Computed properties of In3Ga3Se2STe3 (P1)

This crystal was derived from InGaSeTe (Cm; itself made from InSe by substitution) by replacing 33.3% of the Se by S in an ordered pattern.

r2SCAN+D3(BJ): meta-GGA DFT (our DFT code), gave the structure
HSE06+D3: hybrid DFT (VASP), relaxed for itself

Computing times, on virtual CPUs of a shared AMD EPYC server
Method | k-points | One run
r2SCAN+D3(BJ) (our DFT code) | 4×4×3 | 2.9 min on 1 CPU
r2SCAN+D3(BJ) (VASP) | 4×4×3 | not given
r2SCAN (VASP) | 4×4×3 | not given
HSE06+D3 (VASP) | 2×2×2 | not given
HISS (our DFT code) | 2×2×2 | 90 s on 1 CPU
One run is the wall time to compute the 12-atom cell from scratch, at fixed geometry with those k-points, plus any analysis of its bands, orbitals and charges, which differs between methods. Semilocal runs correct the energies, forces and stresses of HSE06+D3 (VASP) for a coarse k-mesh, and a single run's time leaves them out.

Spin-orbit coupling is left out of the properties listed below, though the crystal holds Te. The formation energy's elemental references include the S8 molecule. HSE06+D3 (VASP): In tests on layered crystals, this functional mostly had a layer's own lattice within 1%, but put the layers 2 to 3% too far apart. The HSE06+D3 k-mesh is coarse, which can put its gap about 0.1 eV off.

Property | Method and value
Band gap (eV) | r2SCAN+D3(BJ) gives 0.75, HSE06+D3 gives 1.16
Formation energy (eV/atom) | r2SCAN+D3(BJ) gives −0.501
Volume per atom (Å³) | r2SCAN+D3(BJ) gives 28.91, HSE06+D3 gives 29.97

In r2SCAN+D3(BJ) the gap is indirect. Local-orbital LDA in the program CP2K disagrees on the band gap, giving 0.17 eV. rVV10 in our DFT code disagrees on the band gap, giving 0.17 eV. SCAN+rVV10 in the program VASP has no result, as its relaxation didn't settle in 14 steps. The machine-learned potential PET-OMAD-S+D3(BJ) has no result, as it relaxes the crystal to another structure.

At 0 K, r2SCAN+D3(BJ) finds no imaginary vibration at the zone centre.

The crystal is triclinic (P1). Its primitive cell in POSCAR format:
In3Ga3Se2STe3
1.0
-1.6119 -4.062 5.1946
3.8674 2.0255 5.2088
-5.4829 6.0908 -0.0226
Ga S Se In Te
3 1 2 3 3
Direct
0.5217 0.4401 0.2027
0.8525 0.1102 0.8668
0.1913 0.7715 0.5333
0.8631 0.4125 0.7706
0.2104 0.0965 0.4454
0.5474 0.7594 0.1092
0.1442 0.9292 0.1203
0.4809 0.5861 0.7858
0.8063 0.2546 0.4585
0.7985 0.8737 0.5724
0.1254 0.5513 0.2316
0.4584 0.2149 0.9035